Relaxed structures: SnZnO2

In SnZnO2 at 16 GPa, every Zn atom was replaced by Mg or Cd. Each began in the structure of SnZnO2, and the atoms and the lattice relaxed at 16 GPa within its symmetry.

SnMgO2 (Pm), at 16 GPa, relaxed in r2SCAN+D3(BJ) (VASP):
{"group": "Pm", "cell": {"a": 4.579, "b": 3.187, "c": 10.476, "beta": 95.31}, "sites": [["Mg", "1a", 0.5627, 0, 0.5168], ["Mg", "1b", 0.5614, 0.5, 0.3067], ["Mg", "1b", 0.8896, 0.5, 0.9782], ["O", "1a", 0.1174, 0, 0.0211], ["O", "1a", 0.3497, 0, 0.6674], ["O", "1a", 0.7792, 0, 0.3683], ["O", "1b", 0.1004, 0.5, 0.8203], ["O", "1b", 0.3432, 0.5, 0.4614], ["O", "1b", 0.7815, 0.5, 0.1557], ["Sn", "1a", 0.0647, 0, 0.2238], ["Sn", "1a", 0.3849, 0, 0.8733], ["Sn", "1b", 0.0651, 0.5, 0.6071]]}

SnMgO2 (Pm), at 16 GPa, relaxed in PBE+D3(BJ) (VASP):
{"group": "Pm", "cell": {"a": 4.585, "b": 3.203, "c": 10.472, "beta": 96.95}, "sites": [["Mg", "1a", 0.5549, 0, 0.5158], ["Mg", "1b", 0.563, 0.5, 0.305], ["Mg", "1b", 0.8979, 0.5, 0.9787], ["O", "1a", 0.1274, 0, 0.0239], ["O", "1a", 0.353, 0, 0.6672], ["O", "1a", 0.7791, 0, 0.3708], ["O", "1b", 0.0982, 0.5, 0.8197], ["O", "1b", 0.3352, 0.5, 0.4571], ["O", "1b", 0.7756, 0.5, 0.1538], ["Sn", "1a", 0.0654, 0, 0.2273], ["Sn", "1a", 0.3906, 0, 0.8757], ["Sn", "1b", 0.0598, 0.5, 0.6048]]}

SnCdO2 (Pm), at 16 GPa, relaxed in r2SCAN+D3(BJ) (VASP):
{"group": "Pm", "cell": {"a": 5.204, "b": 3.067, "c": 9.743, "beta": 90.02}, "sites": [["Cd", "1a", 0.0265, 0, 0.378], ["Cd", "1b", 0.2885, 0.5, 0.7948], ["Cd", "1b", 0.8866, 0.5, 0.0384], ["O", "1a", 0.1965, 0, 0.9651], ["O", "1a", 0.4766, 0, 0.6313], ["O", "1a", 0.6179, 0, 0.329], ["O", "1b", 0.2024, 0.5, 0.1984], ["O", "1b", 0.702, 0.5, 0.8323], ["O", "1b", 0.8387, 0.5, 0.5331], ["Sn", "1a", 0.4513, 0, 0.1269], ["Sn", "1a", 0.8508, 0, 0.7038], ["Sn", "1b", 0.4622, 0.5, 0.4689]]}

SnCdO2 (Pm), at 16 GPa, relaxed in PBE+D3(BJ) (VASP):
{"group": "Pm", "cell": {"a": 5.218, "b": 3.091, "c": 9.753, "beta": 90.34}, "sites": [["Cd", "1a", 0.9709, 0, 0.3783], ["Cd", "1b", 0.1145, 0.5, 0.0404], ["Cd", "1b", 0.7131, 0.5, 0.7939], ["O", "1a", 0.3783, 0, 0.3268], ["O", "1a", 0.5243, 0, 0.6323], ["O", "1a", 0.8069, 0, 0.9639], ["O", "1b", 0.1569, 0.5, 0.5319], ["O", "1b", 0.3013, 0.5, 0.8354], ["O", "1b", 0.8005, 0.5, 0.199], ["Sn", "1a", 0.1487, 0, 0.7057], ["Sn", "1a", 0.5491, 0, 0.1248], ["Sn", "1b", 0.5355, 0.5, 0.4676]]}
